Relaxed structures: GaAl3BAs5

In GaAl3BAs5, one Ga atom in 4 was replaced by Si, Zn or Sn. All runs used one cell of 40 atoms, in which the atoms and the lattice relaxed.

GaAl3BAs5 (R3m), relaxed in r2SCAN:
{"group": "R3m", "cell": {"a": 3.902, "c": 47.969}, "sites": [["Al", "3a", 0, 0, 0.0011], ["Al", "3a", 0, 0, 0.4037], ["Al", "3a", 0, 0, 0.5985], ["As", "3a", 0, 0, 0.0521], ["As", "3a", 0, 0, 0.2471], ["As", "3a", 0, 0, 0.455], ["As", "3a", 0, 0, 0.6495], ["As", "3a", 0, 0, 0.8449], ["B", "3a", 0, 0, 0.8019], ["Ga", "3a", 0, 0, 0.1962]]}

GaAl3BAs5 (R3m), relaxed in r2SCAN+rVV10:
{"group": "R3m", "cell": {"a": 3.891, "c": 47.863}, "sites": [["Al", "3a", 0, 0, 0.4016], ["Al", "3a", 0, 0, 0.5963], ["Al", "3a", 0, 0, 0.9989], ["As", "3a", 0, 0, 0.1551], ["As", "3a", 0, 0, 0.3505], ["As", "3a", 0, 0, 0.5449], ["As", "3a", 0, 0, 0.753], ["As", "3a", 0, 0, 0.9478], ["B", "3a", 0, 0, 0.1982], ["Ga", "3a", 0, 0, 0.8038]]}

Si substituting for Ga in GaAl3BAs5 (R3m), 1 in 4, relaxed in r2SCAN:
{"group": "R3m", "cell": {"a": 7.811, "c": 47.656}, "sites": [["Al", "3a", 0, 0, 0.0003], ["Al", "3a", 0, 0, 0.4049], ["Al", "3a", 0, 0, 0.599], ["Al", "9b", 0.0006, 0.5003, 0.0015], ["Al", "9b", 0.0006, 0.5003, 0.598], ["Al", "9b", 0.1674, 0.3349, 0.7371], ["As", "3a", 0, 0, 0.0516], ["As", "3a", 0, 0, 0.2452], ["As", "3a", 0, 0, 0.4567], ["As", "3a", 0, 0, 0.6501], ["As", "3a", 0, 0, 0.8444], ["As", "9b", 0.001, 0.5005, 0.2472], ["As", "9b", 0.0011, 0.5006, 0.0527], ["As", "9b", 0.0031, 0.5016, 0.8451], ["As", "9b", 0.1679, 0.3357, 0.9825], ["As", "9b", 0.168, 0.336, 0.7887], ["B", "3a", 0, 0, 0.8011], ["B", "9b", 0.007, 0.5035, 0.8014], ["Ga", "9b", 0.1689, 0.3379, 0.5297], ["Si", "3a", 0, 0, 0.1952]]}

Si substituting for Ga in GaAl3BAs5 (R3m), 1 in 4, relaxed in PBEsol:
{"group": "R3m", "cell": {"a": 7.788, "c": 47.666}, "sites": [["Al", "3a", 0, 0, 0.401], ["Al", "3a", 0, 0, 0.5949], ["Al", "3a", 0, 0, 0.9997], ["Al", "9b", 0.0018, 0.5009, 0.596], ["Al", "9b", 0.1668, 0.3335, 0.7354], ["Al", "9b", 0.167, 0.334, 0.3317], ["As", "3a", 0, 0, 0.1559], ["As", "3a", 0, 0, 0.3499], ["As", "3a", 0, 0, 0.543], ["As", "3a", 0, 0, 0.7551], ["As", "3a", 0, 0, 0.9484], ["As", "9b", 0.0022, 0.5011, 0.5444], ["As", "9b", 0.0027, 0.5014, 0.3509], ["As", "9b", 0.1672, 0.3345, 0.0863], ["As", "9b", 0.1673, 0.3345, 0.2805], ["As", "9b", 0.1677, 0.3354, 0.4885], ["B", "3a", 0, 0, 0.1991], ["B", "9b", 0.1697, 0.3395, 0.532], ["Ga", "9b", 0.0048, 0.5024, 0.8037], ["Si", "3a", 0, 0, 0.805]]}

Si substituting for Ga in GaAl3BAs5 (R3m), 1 in 4, relaxed in HSE06:
{"group": "R3m", "cell": {"a": 7.805, "c": 47.745}, "sites": [["Al", "3a", 0, 0, 0.0002], ["Al", "3a", 0, 0, 0.4056], ["Al", "3a", 0, 0, 0.5991], ["Al", "9b", 0, 0.5, 0.598], ["Al", "9b", 0.0009, 0.5005, 0.0017], ["Al", "9b", 0.1675, 0.335, 0.7372], ["As", "3a", 0, 0, 0.0514], ["As", "3a", 0, 0, 0.2447], ["As", "3a", 0, 0, 0.4573], ["As", "3a", 0, 0, 0.6502], ["As", "3a", 0, 0, 0.8443], ["As", "9b", 0.0012, 0.5006, 0.2472], ["As", "9b", 0.002, 0.501, 0.0528], ["As", "9b", 0.0041, 0.502, 0.8448], ["As", "9b", 0.168, 0.3361, 0.9825], ["As", "9b", 0.1694, 0.3389, 0.7887], ["B", "3a", 0, 0, 0.8011], ["B", "9b", 0.0092, 0.5046, 0.8013], ["Ga", "9b", 0.1681, 0.3361, 0.5296], ["Si", "3a", 0, 0, 0.1947]]}

Zn substituting for Ga in GaAl3BAs5 (R3m), 1 in 4, spin-polarized, relaxed in r2SCAN:
{"group": "R3m", "cell": {"a": 7.783, "c": 48.142}, "sites": [["Al", "3a", 0, 0, 0.4017], ["Al", "3a", 0, 0, 0.5967], ["Al", "3a", 0, 0, 0.9984], ["Al", "9b", 0.0001, 0.5001, 0.999], ["Al", "9b", 0.0022, 0.5011, 0.4013], ["Al", "9b", 0.1671, 0.3342, 0.9296], ["As", "3a", 0, 0, 0.1552], ["As", "3a", 0, 0, 0.3508], ["As", "3a", 0, 0, 0.5454], ["As", "3a", 0, 0, 0.7528], ["As", "3a", 0, 0, 0.9475], ["As", "9b", 0.0004, 0.5002, 0.9481], ["As", "9b", 0.0008, 0.5004, 0.7531], ["As", "9b", 0.1673, 0.3347, 0.6837], ["As", "9b", 0.1674, 0.3348, 0.8783], ["As", "9b", 0.1686, 0.3373, 0.4888], ["B", "3a", 0, 0, 0.198], ["B", "9b", 0.0027, 0.5013, 0.198], ["Ga", "9b", 0.168, 0.336, 0.137], ["Zn", "3a", 0, 0, 0.8025]]}

Zn substituting for Ga in GaAl3BAs5 (R3m), 1 in 4, spin-polarized, relaxed in PBEsol:
{"group": "R3m", "cell": {"a": 7.757, "c": 48.151}, "sites": [["Al", "3a", 0, 0, 0.4018], ["Al", "3a", 0, 0, 0.5963], ["Al", "3a", 0, 0, 0.9982], ["Al", "9b", 0.0002, 0.5001, 0.9989], ["Al", "9b", 0.0023, 0.5012, 0.4013], ["Al", "9b", 0.1672, 0.3343, 0.9293], ["As", "3a", 0, 0, 0.1553], ["As", "3a", 0, 0, 0.3509], ["As", "3a", 0, 0, 0.5451], ["As", "3a", 0, 0, 0.7532], ["As", "3a", 0, 0, 0.9474], ["As", "9b", 0.0004, 0.5002, 0.948], ["As", "9b", 0.001, 0.5005, 0.7534], ["As", "9b", 0.1673, 0.3347, 0.878], ["As", "9b", 0.1674, 0.3348, 0.6838], ["As", "9b", 0.1693, 0.3386, 0.489], ["B", "3a", 0, 0, 0.1981], ["B", "9b", 0.0025, 0.5012, 0.1981], ["Ga", "9b", 0.1683, 0.3366, 0.1372], ["Zn", "3a", 0, 0, 0.8027]]}

Sn substituting for Ga in GaAl3BAs5 (R3m), 1 in 4, relaxed in r2SCAN:
{"group": "R3m", "cell": {"a": 7.855, "c": 47.997}, "sites": [["Al", "3a", 0, 0, 0.4014], ["Al", "3a", 0, 0, 0.5972], ["Al", "3a", 0, 0, 0.9979], ["Al", "9b", 0.0009, 0.5005, 0.9988], ["Al", "9b", 0.1671, 0.3341, 0.9295], ["Al", "9b", 0.1697, 0.3393, 0.734], ["As", "3a", 0, 0, 0.1557], ["As", "3a", 0, 0, 0.3505], ["As", "3a", 0, 0, 0.5459], ["As", "3a", 0, 0, 0.7497], ["As", "3a", 0, 0, 0.947], ["As", "9b", 0.0013, 0.5006, 0.9478], ["As", "9b", 0.0198, 0.5099, 0.1565], ["As", "9b", 0.1669, 0.3339, 0.0862], ["As", "9b", 0.1673, 0.3347, 0.6831], ["As", "9b", 0.1681, 0.3362, 0.8781], ["B", "3a", 0, 0, 0.1989], ["B", "9b", 0.0046, 0.5023, 0.1997], ["Ga", "9b", 0.0049, 0.5024, 0.8036], ["Sn", "3a", 0, 0, 0.804]]}

Sn substituting for Ga in GaAl3BAs5 (R3m), 1 in 4, relaxed in PBEsol:
{"group": "R3m", "cell": {"a": 7.829, "c": 47.976}, "sites": [["Al", "3a", 0, 0, 0.0022], ["Al", "3a", 0, 0, 0.4032], ["Al", "3a", 0, 0, 0.5986], ["Al", "9b", 0.0006, 0.5003, 0.4041], ["Al", "9b", 0.0071, 0.5036, 0.5993], ["Al", "9b", 0.1671, 0.3342, 0.3347], ["As", "3a", 0, 0, 0.053], ["As", "3a", 0, 0, 0.2504], ["As", "3a", 0, 0, 0.4546], ["As", "3a", 0, 0, 0.6495], ["As", "3a", 0, 0, 0.8439], ["As", "9b", 0.0009, 0.5005, 0.2468], ["As", "9b", 0.0011, 0.5006, 0.4555], ["As", "9b", 0.0015, 0.5007, 0.6501], ["As", "9b", 0.1672, 0.3344, 0.3856], ["As", "9b", 0.1762, 0.3524, 0.1766], ["B", "3a", 0, 0, 0.8008], ["B", "9b", 0.1673, 0.3347, 0.1335], ["Ga", "9b", 0.1693, 0.3386, 0.5295], ["Sn", "3a", 0, 0, 0.1962]]}

Sn substituting for Ga in GaAl3BAs5 (R3m), 1 in 4, relaxed in r2SCAN+rVV10:
{"group": "R3m", "cell": {"a": 7.83, "c": 47.865}, "sites": [["Al", "3a", 0, 0, 0.4014], ["Al", "3a", 0, 0, 0.597], ["Al", "3a", 0, 0, 0.998], ["Al", "9b", 0.0008, 0.5004, 0.9987], ["Al", "9b", 0.1669, 0.3339, 0.9294], ["Al", "9b", 0.1698, 0.3397, 0.734], ["As", "3a", 0, 0, 0.1558], ["As", "3a", 0, 0, 0.3505], ["As", "3a", 0, 0, 0.5457], ["As", "3a", 0, 0, 0.7497], ["As", "3a", 0, 0, 0.9471], ["As", "9b", 0.0011, 0.5006, 0.9478], ["As", "9b", 0.0191, 0.5095, 0.1565], ["As", "9b", 0.167, 0.334, 0.0863], ["As", "9b", 0.1673, 0.3346, 0.6832], ["As", "9b", 0.1675, 0.335, 0.8781], ["B", "3a", 0, 0, 0.199], ["B", "9b", 0.0026, 0.5013, 0.1997], ["Ga", "9b", 0.0051, 0.5026, 0.8037], ["Sn", "3a", 0, 0, 0.8039]]}

Sn substituting for Ga in GaAl3BAs5 (R3m), 1 in 4, relaxed in HSE06:
{"group": "R3m", "cell": {"a": 7.85, "c": 48.061}, "sites": [["Al", "3a", 0, 0, 0.4011], ["Al", "3a", 0, 0, 0.5966], ["Al", "3a", 0, 0, 0.9979], ["Al", "9b", 0.0008, 0.5004, 0.9986], ["Al", "9b", 0.1669, 0.3338, 0.9294], ["Al", "9b", 0.1697, 0.3394, 0.734], ["As", "3a", 0, 0, 0.1561], ["As", "3a", 0, 0, 0.3503], ["As", "3a", 0, 0, 0.5453], ["As", "3a", 0, 0, 0.7499], ["As", "3a", 0, 0, 0.9472], ["As", "9b", 0.0006, 0.5003, 0.9477], ["As", "9b", 0.0172, 0.5086, 0.1567], ["As", "9b", 0.1671, 0.3342, 0.0862], ["As", "9b", 0.1672, 0.3344, 0.6832], ["As", "9b", 0.1674, 0.3347, 0.8781], ["B", "3a", 0, 0, 0.1992], ["B", "9b", 0.0029, 0.5014, 0.1999], ["Ga", "9b", 0.0053, 0.5026, 0.8037], ["Sn", "3a", 0, 0, 0.8039]]}
